Relaxed structures: MgCdZnO3

One point defect at a time was put into MgCdZnO3: O vacancy (next to 1 Cd and 3 Mg); O vacancy (next to 1 Mg and 3 Zn). The perfect cell has 24 atoms. Its lattice was held, and the atoms relaxed.

MgCdZnO3 (P3m1), relaxed in PBE (VASP):
{"group": "P3m1", "cell": {"a": 3.363, "c": 8.418}, "sites": [["Cd", "1c", "2/3", "1/3", 0.3252], ["Mg", "1a", 0, 0, 0.99], ["O", "1a", 0, 0, 0.7544], ["O", "1b", "1/3", "2/3", 0.4432], ["O", "1c", "2/3", "1/3", 0.06], ["Zn", "1b", "1/3", "2/3", 0.6772]]}

A neutral O vacancy (next to 1 Cd and 3 Mg) in MgCdZnO3 (P3m1), 24-atom cell, relaxed in PBE (VASP):
{"group": "P3m1", "cell": {"a": 6.727, "c": 8.418}, "sites": [["Cd", "1a", 0, 0, 0.2831], ["Cd", "3d", 0.5014, 0.0029, 0.3327], ["Mg", "1c", "2/3", "1/3", 0.9873], ["Mg", "3d", 0.1747, 0.3494, 0.9942], ["O", "1b", "1/3", "2/3", 0.4485], ["O", "1c", "2/3", "1/3", 0.7506], ["O", "3d", 0.1651, 0.3303, 0.7613], ["O", "3d", 0.3168, 0.1584, 0.4397], ["O", "3d", 0.5009, 0.0019, 0.0622], ["Zn", "1b", "1/3", "2/3", 0.6806], ["Zn", "3d", 0.3303, 0.1651, 0.6731]]}

A neutral O vacancy (next to 1 Mg and 3 Zn) in MgCdZnO3 (P3m1), 24-atom cell, relaxed in PBE (VASP):
{"group": "P3m1", "cell": {"a": 6.727, "c": 8.418}, "sites": [["Cd", "1b", "1/3", "2/3", 0.3293], ["Cd", "3d", 0.3328, 0.1664, 0.3245], ["Mg", "1a", 0, 0, 0.9904], ["Mg", "3d", 0.0016, 0.5008, 0.9892], ["O", "1b", "1/3", "2/3", 0.0622], ["O", "1c", "2/3", "1/3", 0.4412], ["O", "3d", 0.0008, 0.5004, 0.7534], ["O", "3d", 0.1654, 0.3307, 0.4453], ["O", "3d", 0.3319, 0.1659, 0.0578], ["Zn", "1c", "2/3", "1/3", 0.6755], ["Zn", "3d", 0.1626, 0.3251, 0.679]]}
